Relaxed structures: GeSn2N4

The amount of Al in GeSn2N4 was varied, by putting it in place of one Sn atom (site 1 of 4) in cells of 28 and 14 atoms. In each cell the atoms and the lattice relaxed.

Al substituting for Sn (site 1 of 4) in GeSn2N4 (Pm), 12.5% Al, relaxed in PBE (GPAW):
28
Lattice="0 6.612 0 4.3374 0 7.3188 4.3819 3.306 -7.3446" pbc="T T T"
N 3.254 4.963 -5.273
N 3.254 8.261 -5.273
Sn 4.101 3.306 -4.54
Sn 4.078 6.612 -4.468
N 4.335 3.306 -2.523
N 4.221 6.612 -2.427
N 7.401 4.973 -2.099
N 7.401 8.251 -2.099
Sn 6.291 3.306 -1.912
Sn 6.225 6.612 -1.92
Al 2.744 6.612 -1.158
Sn 2.828 3.306 -1.1
N 2.718 1.546 -0.055
N 2.718 5.066 -0.055
N 5.546 3.306 0.026
N 5.685 6.612 0.054
Sn 5.756 4.957 1.162
Sn 5.756 8.267 1.162
Ge 2.567 1.638 1.806
Ge 2.567 4.974 1.806
N 1.743 3.306 2.389
N 1.766 6.612 2.439
N 4.287 1.647 2.571
N 4.287 4.965 2.571
Ge 4.692 1.637 4.412
Ge 4.692 4.975 4.412
N 5.574 3.306 4.818
N 5.582 6.612 4.912

Al substituting for Sn (site 1 of 4) in GeSn2N4 (Pm), 25% Al, spin-polarized, relaxed in PBE (GPAW):
14
Lattice="0 3.2797 0 -4.3575 0 -7.1625 -4.3846 0 7.1764" pbc="T T T"
N -5.423 1.64 -5.298
Sn -4.637 0 -4.446
N -4.521 0 -2.424
N -1.346 1.64 -1.951
Sn -2.528 0 -1.919
Al -5.919 0 -1.102
N -5.959 1.64 -0.095
N -3.239 0 0.038
Sn -2.973 1.64 1.156
Ge -6.122 1.64 1.771
N -6.948 0 2.412
N -4.418 1.64 2.592
Ge -4.026 1.64 4.451
N -3.135 0 4.912
